Relaxed structures: Hg3Zn5S4Te4

One point defect at a time was put into Hg3Zn5S4Te4: Hg vacancy (next to 4 S); Hg interstitial. The perfect cell has 32 atoms. Its lattice was held, and the atoms relaxed.

Hg3Zn5S4Te4 (Pm), relaxed in r2SCAN:
{"group": "Pm", "cell": {"a": 7.301, "b": 4.186, "c": 13.923, "beta": 99.84}, "sites": [["Hg", "1a", 0.4933, 0, 0.5148], ["Hg", "1a", 0.7458, 0, 0.2339], ["Hg", "1b", 0.5015, 0.5, 0.9902], ["S", "1a", 0.0722, 0, 0.1697], ["S", "1a", 0.2905, 0, 0.9385], ["S", "1b", 0.5388, 0.5, 0.1766], ["S", "1b", 0.8393, 0.5, 0.9484], ["Te", "1a", 0.5712, 0, 0.716], ["Te", "1a", 0.8201, 0, 0.4366], ["Te", "1b", 0.0658, 0.5, 0.6936], ["Te", "1b", 0.2931, 0.5, 0.4143], ["Zn", "1a", 0.0048, 0, 0.9994], ["Zn", "1a", 0.2463, 0, 0.7707], ["Zn", "1b", 0.0085, 0.5, 0.5011], ["Zn", "1b", 0.237, 0.5, 0.2182], ["Zn", "1b", 0.7716, 0.5, 0.7782]]}

Hg3Zn5S4Te4 (Pm), relaxed in PBEsol:
{"group": "Pm", "cell": {"a": 7.234, "b": 4.154, "c": 13.825, "beta": 99.87}, "sites": [["Hg", "1a", 0.5005, 0, 0.9905], ["Hg", "1b", 0.4947, 0.5, 0.514], ["Hg", "1b", 0.7465, 0.5, 0.2332], ["S", "1a", 0.5406, 0, 0.177], ["S", "1a", 0.8378, 0, 0.9486], ["S", "1b", 0.0715, 0.5, 0.1701], ["S", "1b", 0.2914, 0.5, 0.9391], ["Te", "1a", 0.0653, 0, 0.6937], ["Te", "1a", 0.2938, 0, 0.4141], ["Te", "1b", 0.5704, 0.5, 0.7152], ["Te", "1b", 0.821, 0.5, 0.4362], ["Zn", "1a", 0.0092, 0, 0.5018], ["Zn", "1a", 0.2372, 0, 0.2183], ["Zn", "1a", 0.7705, 0, 0.7782], ["Zn", "1b", 0.0034, 0.5, 0.9991], ["Zn", "1b", 0.2463, 0.5, 0.771]]}

A neutral Hg vacancy (next to 4 S) in Hg3Zn5S4Te4 (Pm), 32-atom cell, relaxed in r2SCAN:
31
Lattice="0 -8.3725 0 7.3008 -4.1862 0.0142 -2.4069 4.1862 13.7138" pbc="T T T"
Zn 7.197 -8.356 0.083
Zn 7.197 -4.203 0.083
Hg 4.296 -10.466 0.252
S 0.891 -6.279 0.613
S 1.035 -2.093 0.616
S 4.948 -8.174 0.767
S 4.948 -4.385 0.767
Zn 1.093 -6.279 2.836
Zn 1.118 -2.093 2.868
Zn 4.942 -8.349 3.01
Zn 4.942 -4.21 3.01
Te 2.415 -8.361 3.874
Te 2.415 -4.198 3.874
Te 6.054 -10.466 4.149
Te 6.092 -6.279 4.177
Hg 2.408 -8.375 6.623
Hg 2.408 -4.183 6.623
Zn 6.078 -10.466 6.763
Zn -1.187 -2.093 6.771
Te -0.101 -4.197 7.868
Te -0.101 0.011 7.868
Te 3.763 -6.279 7.971
Te 3.743 -2.093 7.987
Zn 3.701 -6.279 10.763
Zn 3.651 -2.093 10.8
Hg 0.07 -4.086 10.903
Hg 0.07 -0.101 10.903
S 1.415 -6.279 11.31
S 4.777 -8.375 11.377
S 4.777 -4.183 11.377
S 1.445 -2.093 11.513

A neutral Hg vacancy (next to 4 S) in Hg3Zn5S4Te4 (Pm), 32-atom cell, relaxed in PBEsol:
31
Lattice="0 -8.3071 0 7.2341 -4.1535 0.0113 -2.39 4.1535 13.6167" pbc="T T T"
Zn 7.141 -8.368 0.078
Zn 7.141 -4.093 0.078
Hg 3.853 -10.384 0.184
S 0.99 -6.23 0.624
S 1.083 -2.077 0.611
S 4.918 -8.182 0.744
S 4.918 -4.278 0.744
Zn 1.106 -6.23 2.849
Zn 1.146 -2.077 2.873
Zn 4.902 -8.303 2.967
Zn 4.902 -4.158 2.967
Te 2.415 -8.296 3.88
Te 2.415 -4.165 3.88
Te 6.014 -10.384 4.128
Te 6.045 -6.23 4.114
Hg 2.407 -8.308 6.613
Hg 2.407 -4.152 6.613
Zn 6.01 -10.384 6.725
Zn 6.047 -6.23 6.703
Te -0.099 -4.154 7.805
Te -0.099 0 7.805
Te 3.744 -6.23 7.936
Te 3.713 -2.077 7.968
Zn 3.66 -6.23 10.715
Hg 0.072 -4.024 10.732
Zn 3.599 -2.077 10.746
Hg 0.072 -0.13 10.732
S 1.362 -6.23 11.18
S 4.742 -8.304 11.302
S 4.742 -4.157 11.302
S 1.414 -2.077 11.503

A neutral Hg interstitial in Hg3Zn5S4Te4 (Pm), 32-atom cell, relaxed in r2SCAN:
33
Lattice="0 -8.3725 0 7.3008 -4.1862 0.0142 -2.4069 4.1862 13.7138" pbc="T T T"
Zn -0.022 -4.011 0.128
Hg 3.683 -10.303 0.161
Hg 3.597 -6.129 0.225
S 1.013 -6.138 0.64
S 1.095 -1.913 0.666
S 5.044 -8.205 0.902
S 5.071 -4.038 0.855
Zn 0.959 -6.174 2.934
Zn 1.179 -1.752 2.985
Zn 4.847 -8.188 3.193
Zn 4.959 -4.03 3.159
Te 2.385 -4.091 3.638
Te 2.399 -8.026 3.963
Te 6.113 -6.118 4.172
Te 5.978 -10.289 4.283
Hg 1.912 -1.904 5.928
Hg 2.35 -4.92 6.287
Zn -0.784 -1.964 6.761
Zn 5.995 -10.354 6.952
Te 0.062 -4.175 7.813
Te 0.146 0.221 7.867
Hg 2.948 -8.317 7.98
Te 4.168 -5.961 8.099
Te 3.855 -2.45 8.33
Hg 0.181 -4.003 10.638
Hg -0.054 0.142 10.647
Zn 3.773 -6.074 10.833
Zn 3.811 -1.909 10.894
S 1.481 -6.147 11.312
S 4.869 -8.178 11.391
S 1.467 -1.89 11.375
S 4.813 -4.029 11.552
Zn 4.872 -8.225 13.715

A neutral Hg interstitial in Hg3Zn5S4Te4 (Pm), 32-atom cell, relaxed in PBEsol:
33
Lattice="0 -8.3071 0 7.2341 -4.1535 0.0113 -2.39 4.1535 13.6167" pbc="T T T"
Hg 3.645 -10.204 0.157
Zn 7.206 -8.117 0.151
Hg 3.568 -6.057 0.204
S 1.008 -6.083 0.629
S 1.089 -1.877 0.677
S 5.006 -3.991 0.843
S 4.974 -8.121 0.903
Zn 0.943 -6.099 2.91
Zn 1.168 -1.678 2.982
Zn 4.894 -3.977 3.137
Zn 4.773 -8.09 3.183
Te 2.343 -4.016 3.636
Te 2.362 -7.909 4.041
Te 6.054 -6.043 4.149
Te 5.91 -10.181 4.243
Hg 1.92 -1.942 5.891
Hg 2.325 -5.042 6.226
Zn -0.732 -1.93 6.711
Zn 5.933 -10.267 6.883
Te 0.09 -4.147 7.741
Te 0.195 0.247 7.794
Hg 2.987 -8.326 7.915
Te 4.186 -5.96 8.066
Te 3.814 -2.559 8.234
Hg 0.141 -3.98 10.552
Hg -0.061 0.154 10.553
Zn 3.727 -6.028 10.752
Zn 3.743 -1.903 10.788
S 1.442 -6.093 11.231
S 4.81 -8.129 11.294
S 1.42 -1.878 11.271
S 4.764 -3.987 11.465
Zn 4.816 -8.158 13.613
